Relaxed structures: HfVS4

In HfVS4, one V atom in 4 was replaced by Cr, Fe or Nb. All runs used one cell of 24 atoms, in which the atoms and the lattice relaxed.

HfVS4 (P-3m1), spin-polarized, relaxed in rev-vdW-DF2 (VASP):
{"group": "P-3m1", "cell": {"a": 3.452, "c": 11.369}, "sites": [["Hf", "1a", 0, 0, 0], ["S", "2d", "1/3", "2/3", 0.1342], ["S", "2d", "1/3", "2/3", 0.6186], ["V", "1b", 0, 0, 0.5]]}

Cr substituting for V in HfVS4 (P-3m1), 1 in 4, spin-polarized, relaxed in rev-vdW-DF2 (VASP):
{"group": "P-3m1", "cell": {"a": 6.929, "c": 11.28}, "sites": [["Cr", "1b", 0, 0, 0.5], ["Hf", "1a", 0, 0, 0], ["Hf", "3e", 0, 0.5, 0], ["S", "2d", "1/3", "2/3", 0.3803], ["S", "2d", "1/3", "2/3", 0.8652], ["S", "6i", 0.1666, 0.3333, 0.1348], ["S", "6i", 0.167, 0.3339, 0.6168], ["V", "3f", 0, 0.5, 0.5]]}

Fe substituting for V in HfVS4 (P-3m1), 1 in 4, spin-polarized, relaxed in rev-vdW-DF2 (VASP):
{"group": "P-3m1", "cell": {"a": 6.91, "c": 11.276}, "sites": [["Fe", "1b", 0, 0, 0.5], ["Hf", "1a", 0, 0, 0], ["Hf", "3e", 0, 0.5, 0], ["S", "2d", "1/3", "2/3", 0.3795], ["S", "2d", "1/3", "2/3", 0.8643], ["S", "6i", 0.1639, 0.3278, 0.6153], ["S", "6i", 0.1667, 0.3334, 0.1351], ["V", "3f", 0, 0.5, 0.5]]}

Nb substituting for V in HfVS4 (P-3m1), 1 in 4, spin-polarized, relaxed in rev-vdW-DF2 (VASP):
{"group": "P-3m1", "cell": {"a": 6.946, "c": 11.446}, "sites": [["Hf", "1a", 0, 0, 0], ["Hf", "3e", 0, 0.5, 0], ["Nb", "1b", 0, 0, 0.5], ["S", "2d", "1/3", "2/3", 0.3835], ["S", "2d", "1/3", "2/3", 0.8677], ["S", "6i", 0.1667, 0.3334, 0.1326], ["S", "6i", 0.1703, 0.3406, 0.6215], ["V", "3f", 0, 0.5, 0.5]]}
